Computed properties of Na2CdGeS4 (Pmn21)

Na2CdGeS4 was derived from Ag2CdGeS4 (Pmn21) by replacing Ag by Na.

VASP relaxed the cell in r2SCAN, with PBE PAW potentials (Na_pv, S, Ge_d, Cd), a 500 eV cutoff, Gaussian smearing of 0.02 eV. That geometry also served for the hybrid HSE06 (VASP). A copy was also relaxed with PBEsol (VASP).

Computing times, on virtual CPUs of a shared Intel Xeon server
Method | k-points | One run
r2SCAN (VASP) | 3×4×4 | not given
PBEsol (VASP) | 3×4×4 | not given
LAK (VASP) | 3×4×4 | not given
TASK (GPAW) | 3×4×4 | 13 min on 8 CPUs
HSE06 (VASP) | 2×2×2 | not given
One run is the wall time to compute the 16-atom cell from scratch, at fixed geometry with those k-points, plus any analysis of its bands, orbitals and charges, which differs between methods.

The formation energy's elemental references include the S8 molecule. Optical values are for the mean permittivity over polarisations, from direct transitions, broadened by 0.1 eV or more, and lack excitons, local fields and phonons. They have a k-mesh of their own (4×6×6), which can leave them a few per cent off. For HSE06 they come from the transitions of r2SCAN, all moved by the difference between the direct gaps, which can jump by a few tenths of an eV where that gap changes its k-point or its bands. The onset of absorption is not the band gap. In tests on known crystals, it was typically 23% too low in PBEsol and 8% too low in r2SCAN, but 9% too high with the hybrid HSE06. In tests on transparent crystals, the index at 589 nm was typically 11% too high in PBEsol and 6% too high in r2SCAN, and 3 or 4% off with the hybrid HSE06.

data_Na2CdGeS4
_symmetry_space_group_name_H-M 'Pmn21'
_symmetry_Int_Tables_number 31
_cell_length_a 7.834
_cell_length_b 7.713
_cell_length_c 6.671
_cell_angle_alpha 90
_cell_angle_beta 90
_cell_angle_gamma 90
loop_
_atom_site_label
_atom_site_fract_x
_atom_site_fract_y
_atom_site_fract_z
S1 0 0.6027 0.1348
S2 0 0.3395 0.6819
S3 0.2305 0.1872 0.1091
Ge1 0 0.3372 0.0129
Na1 0.2589 0.1627 0.5196
Cd1 0 0.6326 0.5185

Band gap (eV): r2SCAN gives 2.24, HSE06 gives 2.97, PBEsol gives 1.71
Formation energy (eV/atom): r2SCAN gives −0.932, PBEsol gives −0.766
Volume per atom (Å³): r2SCAN gives 25.19, PBEsol gives 24.97
Onset of strong absorption (10 per μm), in eV: r2SCAN gives 3.69, HSE06 gives 4.30, PBEsol gives 3.23
Reflectance at 589 nm (%): r2SCAN gives 14.8, HSE06 gives 12.8, PBEsol gives 18.3

In r2SCAN the gap is direct; the valence edge is mainly S p; the conduction edge is mainly S s, Ge s and Cd s.

At 0 K, the machine-learned potential PET-MAD-S 1.6 finds no imaginary vibration in a supercell of 32 atoms.